Relaxed structures: CaPtSb

The amount of As in CaPtSb was varied, by putting it in place of one Sb atom in cells of 24 and 12 atoms. In each cell the atoms and the lattice relaxed.

CaPtSb (Pnma), relaxed in BEEF-vdW (VASP):
{"group": "Pnma", "cell": {"a": 7.43, "b": 4.661, "c": 8.045}, "sites": [["Ca", "4c", 0.0073, 0.25, 0.8004], ["Pt", "4c", 0.1978, 0.75, 0.5848], ["Sb", "4c", 0.1892, 0.25, 0.4094]]}

CaPtSb (Pnma), relaxed in HISS (our DFT code):
{"group": "Pnma", "cell": {"a": 7.354, "b": 4.576, "c": 7.883}, "sites": [["Ca", "4c", 0.007, 0.25, 0.8016], ["Pt", "4c", 0.1945, 0.75, 0.5845], ["Sb", "4c", 0.1871, 0.25, 0.4091]]}

As substituting for Sb in CaPtSb (Pnma), 12.5% As, relaxed in r2SCAN (our DFT code):
24
Lattice="-7.3736 4.5607 -0.0112 7.3736 4.5607 0.0112 -0.0121 -4.5607 -7.8572" pbc="T T T"
Pt -5.158 1.14 -7.212
Pt 2.259 1.14 -7.175
As -2.296 1.14 -7.136
Sb 5.051 1.14 -7.135
Ca -0.086 -1.101 -6.321
Ca -0.086 3.382 -6.321
Ca -3.72 3.334 -5.529
Ca 3.654 3.507 -5.518
Sb -6.02 1.14 -4.661
Pt -1.48 1.14 -4.659
Sb 1.391 1.14 -4.643
Pt 5.939 1.14 -4.598
Pt -5.949 3.418 -3.269
Pt 1.424 3.423 -3.258
Sb -1.384 3.415 -3.209
Sb 5.99 3.426 -3.197
Ca -3.631 1.14 -2.38
Ca 3.754 1.14 -2.355
Ca 0.059 1.14 -1.533
Ca 0.006 5.701 -1.485
Sb -5.066 3.417 -0.729
Sb 2.308 3.424 -0.718
Pt 5.134 3.346 -0.618
Pt -2.24 3.495 -0.629

As substituting for Sb in CaPtSb (Pnma), 12.5% As, relaxed in PBEsol (our DFT code):
24
Lattice="-7.28 4.536 -0.013 7.28 4.536 0.013 -0.0138 -4.536 -7.8126" pbc="T T T"
Pt -5.044 1.134 -7.162
As -2.307 1.134 -7.099
Pt 2.218 1.134 -7.131
Sb 4.985 1.134 -7.104
Ca -0.086 -1.099 -6.286
Ca -0.086 3.367 -6.286
Ca -3.674 3.337 -5.485
Ca 3.606 3.467 -5.472
Pt -1.472 1.134 -4.651
Sb -5.942 1.134 -4.636
Sb 1.352 1.134 -4.613
Pt 5.854 1.134 -4.575
Pt -5.865 3.399 -3.249
Sb -1.363 3.394 -3.194
Pt 1.416 3.405 -3.236
Sb 5.917 3.41 -3.181
Ca -3.589 1.134 -2.374
Ca 3.702 1.134 -2.352
Ca 0.062 1.134 -1.522
Ca 0.003 5.67 -1.477
Sb -4.998 3.398 -0.722
Sb 2.282 3.406 -0.709
Pt 5.073 3.32 -0.612
Pt -2.207 3.484 -0.625

As substituting for Sb in CaPtSb (Pnma), 12.5% As, relaxed in BEEF-vdW (VASP):
24
Lattice="-7.4406 4.6292 -0.0144 7.4406 4.6292 0.0144 -0.0154 -4.6292 -7.9867" pbc="T T T"
Pt -5.25 1.157 -7.339
As -2.294 1.157 -7.254
Pt 2.269 1.157 -7.294
Sb 5.105 1.157 -7.252
Ca -0.085 -1.114 -6.414
Ca -0.085 3.429 -6.414
Ca -3.754 3.375 -5.637
Ca 3.687 3.569 -5.623
Sb -6.073 1.157 -4.737
Pt -1.498 1.157 -4.728
Sb 1.422 1.157 -4.714
Pt 5.974 1.157 -4.669
Pt -5.99 3.468 -3.328
Sb -1.409 3.467 -3.265
Pt 1.45 3.476 -3.313
Sb 6.032 3.476 -3.25
Ca -3.669 1.157 -2.412
Ca 3.786 1.157 -2.375
Ca 0.055 1.157 -1.573
Ca 0.005 5.787 -1.517
Sb -5.122 3.468 -0.741
Sb 2.318 3.475 -0.727
Pt 5.191 3.401 -0.625
Pt -2.25 3.543 -0.639

As substituting for Sb in CaPtSb (Pnma), 12.5% As, relaxed in HISS (our DFT code):
24
Lattice="-7.3491 4.5481 -0.0125 7.3491 4.5481 0.0125 -0.0134 -4.5481 -7.8241" pbc="T T T"
Pt -5.118 1.137 -7.191
As -2.292 1.137 -7.109
Pt 2.258 1.137 -7.149
Sb 5.031 1.137 -7.102
Ca -0.081 -1.099 -6.292
Ca -0.081 3.373 -6.292
Ca -3.703 3.326 -5.51
Ca 3.646 3.496 -5.497
Sb -6.001 1.137 -4.645
Pt -1.461 1.137 -4.624
Sb 1.386 1.137 -4.621
Pt 5.931 1.137 -4.57
Pt -5.943 3.408 -3.264
Pt 1.406 3.414 -3.252
Sb -1.379 3.406 -3.197
Sb 5.97 3.416 -3.184
Ca -3.623 1.137 -2.364
Ca 3.735 1.137 -2.337
Ca 0.053 1.137 -1.53
Ca -0.001 5.685 -1.484
Sb -5.051 3.406 -0.728
Sb 2.298 3.416 -0.715
Pt 5.104 3.344 -0.61
Pt -2.245 3.478 -0.623

As substituting for Sb in CaPtSb (Pnma), 12.5% As, relaxed in HSE06 (our DFT code):
24
Lattice="-7.3579 4.5579 -0.0123 7.3579 4.5579 0.0123 -0.0131 -4.5579 -7.8492" pbc="T T T"
Pt -5.114 1.139 -7.208
Pt 2.257 1.139 -7.169
As -2.306 1.139 -7.132
Sb 5.037 1.139 -7.129
Ca -0.083 -1.101 -6.314
Ca -0.083 3.38 -6.314
Ca -3.709 3.339 -5.52
Ca 3.649 3.498 -5.508
Sb -6.008 1.139 -4.659
Pt -1.468 1.139 -4.649
Sb 1.382 1.139 -4.636
Pt 5.933 1.139 -4.59
Pt -5.944 3.415 -3.27
Pt 1.414 3.422 -3.258
Sb -1.379 3.413 -3.208
Sb 5.978 3.424 -3.195
Ca -3.627 1.139 -2.377
Ca 3.741 1.139 -2.352
Ca 0.056 1.139 -1.532
Ca 0.002 5.697 -1.486
Sb -5.056 3.414 -0.728
Sb 2.302 3.423 -0.716
Pt 5.113 3.346 -0.614
Pt -2.244 3.491 -0.626

As substituting for Sb in CaPtSb (Pnma), 25% As, relaxed in r2SCAN (our DFT code):
12
Lattice="0 -4.5337 0 -7.3238 0 -0.0173 -0.0185 0 -7.8338" pbc="T T T"
Pt -5.076 -3.4 -7.179
As -2.298 -3.4 -7.116
Ca -0.108 -1.133 -6.308
Ca -3.671 -1.133 -5.554
Pt -1.472 -3.4 -4.665
Sb -5.953 -3.4 -4.649
Pt -5.919 -1.133 -3.265
Sb -1.383 -1.133 -3.207
Ca -3.59 -3.4 -2.341
Ca -7.324 -3.4 -1.484
Sb -5.048 -1.133 -0.734
Pt -2.213 -1.133 -0.605

As substituting for Sb in CaPtSb (Pnma), 25% As, relaxed in PBEsol (our DFT code):
12
Lattice="0 -4.5109 0 -7.2233 0 -0.022 -0.0233 0 -7.7928" pbc="T T T"
Pt -4.987 -3.383 -7.138
As -2.29 -3.383 -7.091
Ca -0.108 -1.128 -6.271
Ca -3.624 -1.128 -5.515
Pt -1.466 -3.383 -4.655
Sb -5.883 -3.383 -4.625
Pt -5.826 -1.128 -3.249
Sb -1.365 -1.128 -3.196
Ca -3.548 -3.383 -2.34
Ca -7.226 -3.383 -1.483
Sb -4.979 -1.128 -0.727
Pt -2.178 -1.128 -0.598

As substituting for Sb in CaPtSb (Pnma), 25% As, relaxed in BEEF-vdW (VASP):
12
Lattice="0 -4.6058 0 -7.3791 0 -0.0222 -0.0235 0 -7.9668" pbc="T T T"
Pt -5.142 -3.454 -7.309
As -2.303 -3.454 -7.241
Ca -0.104 -1.151 -6.4
Ca -3.702 -1.151 -5.669
Sb -5.987 -3.454 -4.723
Pt -1.499 -3.454 -4.74
Pt -5.949 -1.151 -3.328
Sb -1.408 -1.151 -3.269
Ca -3.623 -3.454 -2.365
Ca -0.004 -3.454 -1.506
Sb -5.101 -1.151 -0.746
Pt -2.215 -1.151 -0.615

As substituting for Sb in CaPtSb (Pnma), 25% As, relaxed in HISS (our DFT code):
12
Lattice="0 -4.5229 0 -7.2881 0 -0.0192 -0.0205 0 -7.8043" pbc="T T T"
Pt -5.036 -3.392 -7.158
As -2.29 -3.392 -7.094
Ca -0.102 -1.131 -6.278
Ca -3.646 -1.131 -5.542
Sb -5.924 -3.392 -4.63
Pt -1.46 -3.392 -4.631
Pt -5.9 -1.131 -3.263
Sb -1.376 -1.131 -3.201
Ca -3.577 -3.392 -2.32
Ca -0.01 -3.392 -1.469
Sb -5.03 -1.131 -0.733
Pt -2.212 -1.131 -0.603

As substituting for Sb in CaPtSb (Pnma), 25% As, relaxed in HSE06 (our DFT code):
12
Lattice="0 -4.5322 0 -7.2993 0 -0.0197 -0.021 0 -7.8292" pbc="T T T"
Pt -5.04 -3.399 -7.177
As -2.299 -3.399 -7.118
Ca -0.104 -1.133 -6.3
Ca -3.655 -1.133 -5.552
Pt -1.466 -3.399 -4.656
Sb -5.936 -3.399 -4.645
Pt -5.903 -1.133 -3.27
Sb -1.378 -1.133 -3.211
Ca -3.584 -3.399 -2.336
Ca -0.006 -3.399 -1.472
Sb -5.036 -1.133 -0.734
Pt -2.214 -1.133 -0.603
